Relaxed structures: ScGe2SbTe5

Biaxial strain was applied to ScGe2SbTe5 in the (0001) plane. Positive strain is tensile. Indices refer to the conventional cell of the ordered crystal (P3m1). The atoms and the rest of the lattice relaxed, so that the only stress is the imposed one.

ScGe2SbTe5 (P3m1), -1% biaxial strain in the (0001) plane, relaxed in LDA (CP2K):
{"group": "P3m1", "cell": {"a": 4.109, "c": 16.901}, "sites": [["Ge", "1b", "1/3", "2/3", 0.897], ["Ge", "1c", "2/3", "1/3", 0.1013], ["Sb", "1a", 0, 0, 0.6753], ["Sc", "1a", 0, 0, 0.3179], ["Te", "1a", 0, 0, 0.0072], ["Te", "1b", "1/3", "2/3", 0.2134], ["Te", "1b", "1/3", "2/3", 0.5739], ["Te", "1c", "2/3", "1/3", 0.41], ["Te", "1c", "2/3", "1/3", 0.804]]}

ScGe2SbTe5 (P3m1), -2% biaxial strain in the (0001) plane, relaxed in LDA (CP2K):
{"group": "P3m1", "cell": {"a": 4.068, "c": 17.032}, "sites": [["Ge", "1b", "1/3", "2/3", 0.8971], ["Ge", "1c", "2/3", "1/3", 0.1015], ["Sb", "1a", 0, 0, 0.675], ["Sc", "1a", 0, 0, 0.3178], ["Te", "1a", 0, 0, 0.0072], ["Te", "1b", "1/3", "2/3", 0.2133], ["Te", "1b", "1/3", "2/3", 0.5734], ["Te", "1c", "2/3", "1/3", 0.4106], ["Te", "1c", "2/3", "1/3", 0.804]]}

ScGe2SbTe5 (P3m1), -3% biaxial strain in the (0001) plane, relaxed in LDA (CP2K):
{"group": "P3m1", "cell": {"a": 4.026, "c": 17.164}, "sites": [["Ge", "1b", "1/3", "2/3", 0.8972], ["Ge", "1c", "2/3", "1/3", 0.1018], ["Sb", "1a", 0, 0, 0.6746], ["Sc", "1a", 0, 0, 0.3178], ["Te", "1a", 0, 0, 0.0074], ["Te", "1b", "1/3", "2/3", 0.2134], ["Te", "1b", "1/3", "2/3", 0.5727], ["Te", "1c", "2/3", "1/3", 0.4111], ["Te", "1c", "2/3", "1/3", 0.8041]]}

ScGe2SbTe5 (P3m1), -3% biaxial strain in the (0001) plane, other dimensions held, relaxed in LDA (CP2K):
{"group": "P3m1", "cell": {"a": 4.026, "c": 16.767}, "sites": [["Ge", "1b", "1/3", "2/3", 0.897], ["Ge", "1c", "2/3", "1/3", 0.102], ["Sb", "1a", 0, 0, 0.6737], ["Sc", "1a", 0, 0, 0.319], ["Te", "1a", 0, 0, 0.007], ["Te", "1b", "1/3", "2/3", 0.2141], ["Te", "1b", "1/3", "2/3", 0.5704], ["Te", "1c", "2/3", "1/3", 0.4136], ["Te", "1c", "2/3", "1/3", 0.8032]]}
